InGaAl4Bi4P2 (Cm)

InGaAl4Bi4P2 was derived from InGaAl4Sb6 (Cm; itself made from AlSb by substitution) by replacing 33.3% of the Sb by As in an ordered pattern, then replacing As by P, then replacing Sb by Bi.

The geometry is from r2SCAN (VASP, 450 eV cutoff) under symmetry constraints. Single-point runs followed with mTASK (VASP). Values from PBEsol (VASP) follow a separate relaxation.

Computing times, on virtual CPUs of a shared AMD EPYC server
Method | k-points | One run
r2SCAN (VASP) | 6×4×6 | not given
PBEsol (VASP) | 6×4×6 | not given
mTASK (VASP) | 6×4×6 | not given
r2SCAN+D3(BJ) (GPAW) | 6×4×6 | 24 min on 8 CPUs
One run is the wall time to compute the 12-atom cell from scratch, at fixed geometry with those k-points, plus any analysis of its bands, orbitals and charges, which differs between methods.

Spin-orbit coupling is left out of the properties listed below, though the crystal holds Bi. The formation energy's elemental references include orthorhombic P. Optical values are for the mean permittivity over polarisations, from direct transitions, broadened by 0.1 eV or more, and lack excitons, local fields and phonons. They have a k-mesh of their own, which can leave them a few per cent off. The onset of absorption is not the band gap. In tests on known crystals, it was typically 23% too low in PBEsol and 8% too low in r2SCAN. mTASK is a more strongly nonlocal form of the meta-GGA TASK, made for the gaps of low-dimensional materials.

Monoclinic, Cm (No. 8), with a = 22.491 Å, b = 4.309 Å, c = 7.524 Å, β = 109.5°
Al 2a (0.9846, 0, 0.989), 2a (0.6726, 0, 0.307), 2a (0.5062, 0, 0.501), 2a (0.1704, 0, 0.865)
Ga 2a (0.3384, 0, 0.693)
In 2a (0.8275, 0, 0.140)
Bi 2a (0.5416, 0, 0.195), 2a (0.2096, 0, 0.547), 2a (0.0425, 0, 0.724), 2a (0.3788, 0, 0.390)
P 2a (0.8724, 0, 0.865), 2a (0.7054, 0, 0.033)

At 0 K, the machine-learned potential MACE-MPA-0+D3(BJ) finds no imaginary vibration in a supercell of 24 atoms.

Band gap (eV): r2SCAN gives 0.00, PBEsol gives 0.00, mTASK gives 0.12
Formation energy (eV/atom): r2SCAN gives −0.122, PBEsol gives −0.009
Volume per atom (Å³): r2SCAN gives 28.64, PBEsol gives 28.42
Onset of strong absorption (10 per μm), in eV: mTASK gives 2.30

It has no band gap in r2SCAN.